Crystal record: Ta2CuRuNi2Ga2 (C222)

This crystal was derived from VRuNiGa (I-4m2) by replacing 50% of the Ru by Cu in an ordered pattern, then replacing V by Ta.

The geometry is from PBEsol (420 eV cutoff) under symmetry constraints. Values from the hybrid HSE06, the machine-learned potential PET-OMat-S and the hybrid HISS follow a separate relaxation.

Computing times, on virtual CPUs of a shared AMD EPYC server
Method | k-points | One run
PBEsol | 9×9×7 | 69 s on 1 CPU
r2SCAN | 9×9×7 | 63 s on 1 CPU
HSE06 | 7×7×6 | 75 s on 6 CPUs
HISS | 7×7×6 | 77 s on 6 CPUs
PET-OMat-S | n/a | under 1 s on 1 CPU
PBEsol+DMFT (w2dynamics) | 8×8×6 | not given
One run is the wall time to compute the 8-atom cell from scratch, at fixed geometry with those k-points, plus any analysis of its bands, orbitals and charges, which differs between methods. DMFT's k-points and times are for primitive cells, which can have fewer atoms, and one run covers its bands and all the iterations of its loop.

The properties listed below are for a state with no moment on Ni. HSE06 tends to make a metal's bands too wide and its moments too large, so a GGA is often nearer to measurement. HISS tends to make a metal's bands too wide and its moments too large, so a GGA is often nearer to measurement. HISS is a doubly range-separated hybrid on PBE, with exact exchange only at middle range. The density of states is a broadened average over interpolated bands, and can be 20% or more from the value at the Fermi level itself.

data_Ta2CuRuNi2Ga2
_symmetry_space_group_name_H-M 'C222'
_symmetry_Int_Tables_number 21
_cell_length_a 5.594
_cell_length_b 6.906
_cell_length_c 5.612
_cell_angle_alpha 90
_cell_angle_beta 90
_cell_angle_gamma 90
loop_
_atom_site_label
_atom_site_fract_x
_atom_site_fract_y
_atom_site_fract_z
Ta1 0.25 0.25 0.7452
Ni1 0 0.5 0
Ni2 0 0 0.5
Ga1 0.25 0.25 0.2403
Cu1 0 0 0
Ru1 0 0.5 0.5

At 0 K, PBEsol finds no imaginary vibration at the zone centre, though PET-OMat-S finds a vibration that is very soft or unstable.

Formation energy (eV/atom): PBEsol gives −0.277, HSE06 gives −0.328, PET-OMat-S gives −0.244
Volume per atom (Å³): PBEsol gives 13.55, HSE06 gives 13.73, PET-OMat-S gives 14.05, HISS gives 13.56
Bulk modulus (GPa): PBEsol gives 211, HSE06 gives 206, PET-OMat-S gives 188
Density of states at E_F (states/eV per atom): PBEsol gives 0.51, HSE06 gives 0.28, HISS gives 0.24
Shear modulus (GPa): PBEsol gives 61, HSE06 gives 66, PET-OMat-S gives 38
Debye temperature from elasticity (K): PBEsol gives 317, HSE06 gives 329, PET-OMat-S gives 254

It has no band gap in PBEsol, and the states at the Fermi level are mainly Ta d and Ni d. It has none in HSE06 or HISS either. Dynamical mean-field theory (PBEsol+DMFT in w2dynamics; U = 8.5 eV and J = 0.93 eV on Ni d; U = 4.7 eV and J = 0.62 eV on Ru d) describes the paramagnet at 600 K. Such results depend on U and J. The paramagnet is a Fermi liquid. It has a mass enhancement of 1.2 and no large unscreened d moment.